Relaxed structures: Ba3V4O13

In Ba3V4O13, one O atom in 26 (site 1 of 7) was replaced by H or Br. All runs used one cell of 40 atoms, in which the atoms and the lattice relaxed.

Ba3V4O13 (C2/c), relaxed in HSE06:
{"group": "C2/c", "cell": {"a": 15.836, "b": 8.955, "c": 10.302, "beta": 110.15}, "sites": [["Ba", "4e", 0, 0.0986, 0.25], ["Ba", "8f", 0.2011, 0.1776, 0.6867], ["O", "4e", 0, 0.4157, 0.25], ["O", "8f", 0.0203, 0.1581, 0.5432], ["O", "8f", 0.1046, 0.392, 0.9788], ["O", "8f", 0.1263, 0.0987, 0.8846], ["O", "8f", 0.1428, 0.1432, 0.157], ["O", "8f", 0.1623, 0.3231, 0.4349], ["O", "8f", 0.1659, 0.4592, 0.766], ["V", "8f", 0.0883, 0.194, 0.9931], ["V", "8f", 0.1094, 0.4743, 0.3591]]}

Ba3V4O13 (C2/c), relaxed in PBEsol:
{"group": "C2/c", "cell": {"a": 15.774, "b": 8.808, "c": 10.196, "beta": 110.36}, "sites": [["Ba", "4e", 0, 0.0951, 0.25], ["Ba", "8f", 0.2017, 0.1744, 0.6872], ["O", "4e", 0, 0.4142, 0.25], ["O", "8f", 0.021, 0.1569, 0.5436], ["O", "8f", 0.1066, 0.3967, 0.9891], ["O", "8f", 0.1285, 0.0993, 0.8856], ["O", "8f", 0.1438, 0.1384, 0.1628], ["O", "8f", 0.1629, 0.3148, 0.4348], ["O", "8f", 0.1674, 0.4559, 0.769], ["V", "8f", 0.0894, 0.1945, 0.9964], ["V", "8f", 0.11, 0.4724, 0.3622]]}

Ba3V4O13 (C2/c), relaxed in r2SCAN:
{"group": "C2/c", "cell": {"a": 15.954, "b": 8.877, "c": 10.252, "beta": 111.38}, "sites": [["Ba", "4e", 0, 0.0989, 0.25], ["Ba", "8f", 0.2027, 0.1719, 0.6895], ["O", "4e", 0, 0.4208, 0.25], ["O", "8f", 0.0198, 0.158, 0.5459], ["O", "8f", 0.1096, 0.394, 0.9922], ["O", "8f", 0.1297, 0.097, 0.8907], ["O", "8f", 0.1437, 0.1387, 0.1651], ["O", "8f", 0.162, 0.3183, 0.4355], ["O", "8f", 0.1666, 0.4525, 0.772], ["V", "8f", 0.0903, 0.1934, 0.9977], ["V", "8f", 0.1105, 0.4759, 0.364]]}

H substituting for O (site 1 of 7) in Ba3V4O13 (C2/c), 1 in 26, spin-polarized, relaxed in HSE06:
{"group": "C2", "cell": {"a": 15.674, "b": 9.097, "c": 10.307, "beta": 110.15}, "sites": [["Ba", "2a", 0, 0.9088, 0], ["Ba", "2b", 0, 0.0891, 0.5], ["Ba", "4c", 0.2017, 0.1848, 0.9371], ["Ba", "4c", 0.2035, 0.8121, 0.4406], ["H", "2b", 0, 0.4315, 0.5], ["O", "2a", 0, 0.5916, 0], ["O", "4c", 0.0205, 0.1527, 0.8045], ["O", "4c", 0.0231, 0.8511, 0.2952], ["O", "4c", 0.0927, 0.6105, 0.7228], ["O", "4c", 0.1017, 0.3894, 0.2197], ["O", "4c", 0.1267, 0.8956, 0.6336], ["O", "4c", 0.1326, 0.0988, 0.1374], ["O", "4c", 0.1407, 0.1504, 0.4052], ["O", "4c", 0.142, 0.8512, 0.9062], ["O", "4c", 0.1506, 0.3154, 0.6793], ["O", "4c", 0.1652, 0.672, 0.1899], ["O", "4c", 0.1658, 0.4657, 0.012], ["O", "4c", 0.167, 0.5351, 0.5138], ["V", "4c", 0.0855, 0.8058, 0.7415], ["V", "4c", 0.089, 0.194, 0.2389], ["V", "4c", 0.1095, 0.5274, 0.1075], ["V", "4c", 0.112, 0.4775, 0.6136]]}

H substituting for O (site 1 of 7) in Ba3V4O13 (C2/c), 1 in 26, spin-polarized, relaxed in PBEsol:
{"group": "C2", "cell": {"a": 15.672, "b": 8.946, "c": 10.145, "beta": 110.79}, "sites": [["Ba", "2a", 0, 0.0874, 0], ["Ba", "2b", 0, 0.9057, 0.5], ["Ba", "4c", 0.2014, 0.18, 0.4363], ["Ba", "4c", 0.2035, 0.8252, 0.9412], ["H", "2a", 0, 0.4127, 0], ["O", "2b", 0, 0.5865, 0.5], ["O", "4c", 0.0207, 0.1577, 0.2984], ["O", "4c", 0.0242, 0.8568, 0.7948], ["O", "4c", 0.0875, 0.606, 0.2234], ["O", "4c", 0.1094, 0.3913, 0.7347], ["O", "4c", 0.128, 0.8968, 0.1353], ["O", "4c", 0.1316, 0.0964, 0.6366], ["O", "4c", 0.1431, 0.8504, 0.4135], ["O", "4c", 0.1444, 0.1404, 0.9137], ["O", "4c", 0.1536, 0.3146, 0.1779], ["O", "4c", 0.1659, 0.5459, 0.0138], ["O", "4c", 0.1659, 0.6796, 0.6903], ["O", "4c", 0.1682, 0.4618, 0.5144], ["V", "4c", 0.0851, 0.8047, 0.2436], ["V", "4c", 0.0909, 0.1929, 0.7446], ["V", "4c", 0.1087, 0.4764, 0.1082], ["V", "4c", 0.1114, 0.5271, 0.6115]]}

H substituting for O (site 1 of 7) in Ba3V4O13 (C2/c), 1 in 26, spin-polarized, relaxed in r2SCAN:
{"group": "C2", "cell": {"a": 15.906, "b": 8.974, "c": 10.236, "beta": 112.56}, "sites": [["Ba", "2a", 0, 0.0946, 0], ["Ba", "2b", 0, 0.9008, 0.5], ["Ba", "4c", 0.2031, 0.1715, 0.4398], ["Ba", "4c", 0.2046, 0.8282, 0.9451], ["H", "2a", 0, 0.4457, 0], ["O", "2b", 0, 0.5763, 0.5], ["O", "4c", 0.0195, 0.1559, 0.3029], ["O", "4c", 0.0215, 0.8477, 0.7968], ["O", "4c", 0.1057, 0.6112, 0.2457], ["O", "4c", 0.1132, 0.3884, 0.7441], ["O", "4c", 0.1302, 0.9023, 0.1437], ["O", "4c", 0.1337, 0.093, 0.6448], ["O", "4c", 0.144, 0.1362, 0.9174], ["O", "4c", 0.1445, 0.863, 0.4197], ["O", "4c", 0.1493, 0.3134, 0.1769], ["O", "4c", 0.1652, 0.6761, 0.6909], ["O", "4c", 0.1668, 0.5495, 0.022], ["O", "4c", 0.1669, 0.4516, 0.5229], ["V", "4c", 0.0896, 0.8091, 0.2502], ["V", "4c", 0.0921, 0.19, 0.7475], ["V", "4c", 0.1121, 0.5208, 0.6166], ["V", "4c", 0.1136, 0.4835, 0.1195]]}

Br substituting for O (site 1 of 7) in Ba3V4O13 (C2/c), 1 in 26, spin-polarized, relaxed in HSE06:
{"group": "C2", "cell": {"a": 15.876, "b": 9.479, "c": 10.13, "beta": 109.28}, "sites": [["Ba", "2a", 0, 0.9102, 0], ["Ba", "2b", 0, 0.0697, 0.5], ["Ba", "4c", 0.1996, 0.79, 0.4325], ["Ba", "4c", 0.208, 0.1668, 0.9534], ["Br", "2b", 0, 0.4324, 0.5], ["O", "2a", 0, 0.5931, 0], ["O", "4c", 0.0118, 0.8255, 0.287], ["O", "4c", 0.0287, 0.1499, 0.7818], ["O", "4c", 0.0818, 0.3883, 0.2159], ["O", "4c", 0.1173, 0.108, 0.1383], ["O", "4c", 0.1306, 0.8957, 0.6321], ["O", "4c", 0.1329, 0.1698, 0.4122], ["O", "4c", 0.1404, 0.6342, 0.7688], ["O", "4c", 0.1456, 0.8816, 0.9131], ["O", "4c", 0.1559, 0.442, 0.0111], ["O", "4c", 0.1655, 0.6458, 0.192], ["O", "4c", 0.1937, 0.3455, 0.7346], ["O", "4c", 0.1974, 0.5334, 0.5435], ["V", "4c", 0.0761, 0.2009, 0.2445], ["V", "4c", 0.0988, 0.8125, 0.7537], ["V", "4c", 0.103, 0.5147, 0.1062], ["V", "4c", 0.1502, 0.4928, 0.6595]]}

Br substituting for O (site 1 of 7) in Ba3V4O13 (C2/c), 1 in 26, spin-polarized, relaxed in PBEsol:
{"group": "C2", "cell": {"a": 15.741, "b": 9.404, "c": 9.986, "beta": 109.79}, "sites": [["Ba", "2a", 0, 0.9149, 0], ["Ba", "2b", 0, 0.0612, 0.5], ["Ba", "4c", 0.1998, 0.7978, 0.4333], ["Ba", "4c", 0.2097, 0.1646, 0.9535], ["Br", "2b", 0, 0.4154, 0.5], ["O", "2a", 0, 0.5974, 0], ["O", "4c", 0.0141, 0.8322, 0.29], ["O", "4c", 0.0298, 0.1452, 0.7842], ["O", "4c", 0.082, 0.3896, 0.2226], ["O", "4c", 0.1206, 0.1077, 0.1397], ["O", "4c", 0.1346, 0.1652, 0.4192], ["O", "4c", 0.1348, 0.8966, 0.6358], ["O", "4c", 0.1372, 0.6318, 0.7722], ["O", "4c", 0.1471, 0.8806, 0.9218], ["O", "4c", 0.1569, 0.4396, 0.0118], ["O", "4c", 0.1684, 0.6483, 0.196], ["O", "4c", 0.1945, 0.3458, 0.7348], ["O", "4c", 0.1951, 0.5395, 0.5399], ["V", "4c", 0.077, 0.1998, 0.247], ["V", "4c", 0.0992, 0.8129, 0.7569], ["V", "4c", 0.1036, 0.5154, 0.1088], ["V", "4c", 0.1468, 0.493, 0.6562]]}

Br substituting for O (site 1 of 7) in Ba3V4O13 (C2/c), 1 in 26, spin-polarized, relaxed in r2SCAN:
{"group": "C2", "cell": {"a": 16.17, "b": 9.27, "c": 10.096, "beta": 111.03}, "sites": [["Ba", "2a", 0, 0.0646, 0], ["Ba", "2b", 0, 0.9029, 0.5], ["Ba", "4c", 0.1971, 0.8168, 0.9333], ["Ba", "4c", 0.2084, 0.1629, 0.451], ["Br", "2a", 0, 0.4238, 0], ["O", "2b", 0, 0.5762, 0.5], ["O", "4c", 0.011, 0.8301, 0.7941], ["O", "4c", 0.0255, 0.151, 0.2858], ["O", "4c", 0.0967, 0.3864, 0.7377], ["O", "4c", 0.1214, 0.0982, 0.6447], ["O", "4c", 0.1362, 0.1476, 0.922], ["O", "4c", 0.1369, 0.903, 0.1462], ["O", "4c", 0.1401, 0.6312, 0.2787], ["O", "4c", 0.1454, 0.8808, 0.4255], ["O", "4c", 0.1615, 0.6583, 0.6911], ["O", "4c", 0.1616, 0.4377, 0.5221], ["O", "4c", 0.1913, 0.552, 0.042], ["O", "4c", 0.1938, 0.3446, 0.229], ["V", "4c", 0.0817, 0.1935, 0.7516], ["V", "4c", 0.1004, 0.814, 0.2602], ["V", "4c", 0.1067, 0.5118, 0.6138], ["V", "4c", 0.147, 0.4964, 0.1564]]}
